Monoclinic W3HfSe5Te3 from first principles

W3HfSe5Te3 was modelled from W3MoSe5Te3 (Pm; itself made from WSe2 by substitution) by replacing Mo by Hf.

VASP relaxed the cell in PBE+D3(BJ), with PBE PAW potentials (Se, Te, Hf_pv, W_sv), a 450 eV cutoff, Gaussian smearing of 0.1 eV.

Computing times, on virtual CPUs of a shared server
Method | k-points | One run
PBE+D3(BJ) (VASP) | 6×10×3 | 2.5 min on 8 CPUs
HSE06 (VASP) | 3×5×2 | 9.4 min on 16 CPUs
One run is the wall time to compute the 12-atom cell from scratch, at fixed geometry with those k-points, plus any analysis of its bands, orbitals and charges, which differs between methods.

The density of states is a broadened average over interpolated bands, and can be 20% or more from the value at the Fermi level itself.

Property | PBE+D3(BJ)
Formation energy (eV/atom) | −0.478
Volume per atom (Å³) | 22.28
Density of states within 0.4 eV of E_F (states/eV per atom) | 0.36

It has no band gap in PBE+D3(BJ), and the states at the Fermi level are mainly W d and Se p.

data_W3HfSe5Te3
_symmetry_space_group_name_H-M 'Pm'
_symmetry_Int_Tables_number 6
_cell_length_a 5.989
_cell_length_b 3.434
_cell_length_c 12.998
_cell_angle_alpha 90
_cell_angle_beta 90.37
_cell_angle_gamma 90
loop_
_atom_site_label
_atom_site_fract_x
_atom_site_fract_y
_atom_site_fract_z
Se1 0.6788 0 0.6264
Se2 0.6818 0 0.876
Se3 0.328 0 0.1201
Se4 0.1606 0.5 0.6179
Se5 0.1648 0.5 0.8857
Hf1 0.3211 0 0.7516
Te1 0.8288 0.5 0.1046
Te2 0.8329 0.5 0.3856
Te3 0.3312 0 0.3906
W1 0.6556 0 0.2451
W2 0.8462 0.5 0.7517
W3 0.1701 0.5 0.2449